Computed properties of Y2Sc3InSb6 (Cm)

Y2Sc3InSb6 was built from Y2Sc3InN6 (Cm; itself made from ScN by substitution) by replacing N by Sb.

Structure relaxed by PBE in the program VASP. Also run on that structure: r2SCAN (VASP). Relaxed separately: the machine-learned potential PET-OMat-S.

Computing times, on virtual CPUs of a shared server
Method | k-points | One run
PBE (VASP) | 8×4×8 | 3.2 min on 12 CPUs
r2SCAN (VASP) | 8×4×8 | 9.8 min on 12 CPUs
PET-OMat-S | n/a | under 1 s on 1 CPU
One run is the wall time to compute the 12-atom cell from scratch, at fixed geometry with those k-points, plus any analysis of its bands, orbitals and charges, which differs between methods.

The density of states is a broadened average over interpolated bands, and can be 20% or more from the value at the Fermi level itself.

The crystal is monoclinic (Cm). Its primitive cell in fractional coordinates:
a, b, c = 4.24, 8.616, 9.622 Å; α, β, γ = 102.49°, 102.73°, 90°
Sb 0.8268 0.8945 0.6536
Sb 0.1665 0.5947 0.333
Sb 0.4974 0.7468 0.9949
Sb 0.5029 0.2655 0.0057
Sb 0.84 0.4247 0.6801
Sb 0.1658 0.074 0.3315
Sc 0.331 0.6591 0.662
Sc 0.6636 0.8329 0.3272
Sc 0.0029 0.5069 0.0057
Y 0.6715 0.3367 0.3431
Y 0.3349 0.1597 0.6698
In 0.9967 0.0045 0.9934

At 0 K, PET-OMat-S finds no imaginary vibration in a supercell of 24 atoms.

Property | Method and value
Formation energy (eV/atom) | PBE gives −0.774, PET-OMat-S gives −0.778
Volume per atom (Å³) | PBE gives 27.86, PET-OMat-S gives 27.80
Bulk modulus (GPa) | PET-OMat-S gives 56
Density of states within 0.4 eV of E_F (states/eV per atom) | PBE gives 0.38, r2SCAN gives 0.31

It has no band gap in PBE, and the states at the Fermi level are mainly Sc d and Sb p.